Relaxed structures: Pb3S2Se

The S and Se atoms of Pb3S2Se were arranged in different patterns on the sites that they share. All patterns used one cell of 12 atoms with 6 of these sites, and the atoms and the lattice relaxed.

Pb3S2Se (Cm), relaxed in PBE (VASP):
{"group": "Cm", "cell": {"a": 6.087, "b": 18.24, "c": 4.299, "beta": 134.92}, "sites": [["Pb", "2a", 0.1148, 0.5, 0.9553], ["Pb", "4b", 0.1285, 0.17, 0.9697], ["S", "4b", 0.1038, 0.3331, 0.9443], ["Se", "2a", 0.1098, 0, 0.9503]]}
